Relaxed structures: Rb2NaLiTe2

In Rb2NaLiTe2, one Te atom in 8 was replaced by Br, Sb or I. All runs used one cell of 24 atoms, in which the atoms and the lattice relaxed.

Rb2NaLiTe2 (P-4m2), relaxed in r2SCAN (VASP):
{"group": "P-4m2", "cell": {"a": 5.095, "c": 8.144}, "sites": [["Li", "1b", 0.5, 0.5, 0], ["Na", "1a", 0, 0, 0], ["Rb", "2g", 0, 0.5, 0.3389], ["Te", "2g", 0, 0.5, 0.7987]]}

Br substituting for Te in Rb2NaLiTe2 (P-4m2), 1 in 8, relaxed in r2SCAN (VASP):
24
Lattice="0 10.0303 0 -10.345 0 0 5.1725 5.0152 8.3346" pbc="T T T"
Na 0 0.032 0.02
Na 0 4.984 0.02
Li -8.095 7.523 0.218
Li -2.25 7.523 0.218
Te -7.74 5.061 1.626
Te -2.605 5.061 1.626
Te -7.74 9.985 1.626
Te -2.605 9.985 1.626
Rb -5.172 2.508 2.741
Rb 0 2.508 2.766
Rb -5.172 7.523 2.912
Rb 0 7.523 3.02
Rb -2.622 5 5.498
Rb 2.622 5 5.498
Rb -2.622 10.045 5.498
Rb 2.622 10.045 5.498
Br 0 12.538 6.376
Te -5.172 7.523 6.648
Te 0 7.523 6.727
Te -5.172 12.538 6.679
Li -2.55 7.523 8.324
Li 2.55 7.523 8.324
Na 0 10.198 8.263
Na 0 14.878 8.263

Br substituting for Te in Rb2NaLiTe2 (P-4m2), 1 in 8, relaxed in PBEsol (VASP):
24
Lattice="0 9.9073 0 -10.2156 0 0 5.1078 4.9536 8.2717" pbc="T T T"
Na 0 0.031 0.027
Na 0 4.923 0.027
Li -7.988 7.43 0.21
Li -2.227 7.43 0.21
Te -7.642 4.995 1.649
Te -2.573 4.995 1.649
Te -7.642 9.866 1.649
Te -2.573 9.866 1.649
Rb -5.108 2.477 2.716
Rb 0 2.477 2.748
Rb -5.108 7.43 2.896
Rb 0 7.43 3
Rb -2.593 4.945 5.454
Rb 2.593 4.945 5.454
Rb -2.593 9.916 5.454
Rb 2.593 9.916 5.454
Br 0 12.384 6.256
Te -5.108 7.43 6.577
Te -5.108 12.384 6.602
Te 0 7.43 6.663
Na 0 10.096 8.19
Na 0 14.672 8.19
Li -2.521 7.43 8.267
Li 2.521 7.43 8.267

Sb substituting for Te in Rb2NaLiTe2 (P-4m2), 1 in 8, spin-polarized, relaxed in r2SCAN (VASP):
24
Lattice="0 10.1025 0 -10.2703 0 0 5.1352 5.0512 8.212" pbc="T T T"
Li -7.724 2.526 0.009
Li -2.546 2.526 0.009
Na 0 5.055 0.003
Na 0 10.099 0.003
Na -5.135 5.016 0.076
Na -5.135 10.137 0.076
Te -7.709 5.041 1.649
Te -2.562 5.041 1.649
Te -7.709 10.113 1.649
Te -2.562 10.113 1.649
Rb -5.135 2.526 2.824
Rb 0 2.526 2.756
Rb -5.135 7.577 2.758
Rb 0 7.577 2.776
Rb -2.606 5.044 5.408
Rb 2.606 5.044 5.408
Rb -2.606 10.11 5.408
Rb 2.606 10.11 5.408
Te -5.135 7.577 6.546
Te 0 7.577 6.544
Sb 0 12.628 6.54
Te -5.135 12.628 6.561
Li -2.545 12.628 8.206
Li 2.545 12.628 8.206

Sb substituting for Te in Rb2NaLiTe2 (P-4m2), 1 in 8, spin-polarized, relaxed in PBEsol (VASP):
24
Lattice="0 10.0293 0 -10.0636 0 0 5.0318 5.0146 8.1734" pbc="T T T"
Li -7.553 2.507 0.002
Li -2.511 2.507 0.002
Na -5.032 5.011 0.025
Li -7.551 7.522 0.027
Li -2.512 7.522 0.027
Na -5.032 10.033 0.025
Te -7.552 5.014 1.67
Te -2.512 5.014 1.67
Te -7.552 10.029 1.67
Te -2.512 10.029 1.67
Rb -5.032 2.507 2.792
Rb 0 2.507 2.756
Rb -5.032 7.522 2.762
Rb 0 7.522 2.799
Rb -2.533 5.023 5.379
Rb 2.533 5.023 5.379
Rb -2.533 10.02 5.379
Rb 2.533 10.02 5.379
Te -5.032 7.522 6.503
Te 0 7.522 6.51
Te -5.032 12.537 6.497
Sb 0 12.537 6.47
Na -5.032 10.032 8.171
Na -5.032 15.041 8.171

I substituting for Te in Rb2NaLiTe2 (P-4m2), 1 in 8, relaxed in r2SCAN (VASP):
24
Lattice="0 10.1454 0 -10.3709 0 0 5.1855 5.0727 8.4026" pbc="T T T"
Na 0 0.017 0.013
Na -5.185 5.081 0.016
Na 0 5.055 0.013
Na -5.185 10.137 0.016
Li -8.114 7.609 0.193
Li -2.257 7.609 0.193
Te -7.769 5.117 1.635
Te -2.602 5.117 1.635
Te -7.769 10.101 1.635
Te -2.602 10.101 1.635
Rb 0 2.536 2.693
Rb -5.185 2.536 2.839
Rb -5.185 7.609 2.889
Rb 0 7.609 3.018
Rb -2.669 5.112 5.527
Rb 2.669 5.112 5.527
Rb -2.669 10.106 5.527
Rb 2.669 10.106 5.527
I 0 12.682 6.503
Te -5.185 7.609 6.735
Te 0 7.609 6.748
Te -5.185 12.682 6.74
Li -2.56 7.609 8.384
Li 2.56 7.609 8.384

I substituting for Te in Rb2NaLiTe2 (P-4m2), 1 in 8, relaxed in PBEsol (VASP):
24
Lattice="0 10.0273 0 -10.2406 0 0 5.1203 5.0136 8.3273" pbc="T T T"
Na 0 0.013 0.012
Na -5.12 5.026 0.01
Na 0 5.001 0.012
Na -5.12 10.015 0.01
Li -7.981 7.52 0.185
Li -2.26 7.52 0.185
Te -7.671 5.051 1.657
Te -2.569 5.051 1.657
Te -7.671 9.989 1.657
Te -2.569 9.989 1.657
Rb 0 2.507 2.679
Rb -5.12 2.507 2.817
Rb -5.12 7.52 2.867
Rb 0 7.52 2.978
Rb -2.637 5.059 5.473
Rb 2.637 5.059 5.473
Rb -2.637 9.982 5.473
Rb 2.637 9.982 5.473
I 0 12.534 6.411
Te -5.12 7.52 6.648
Te -5.12 12.534 6.648
Te 0 7.52 6.656
Li -2.539 7.52 8.318
Li 2.539 7.52 8.318
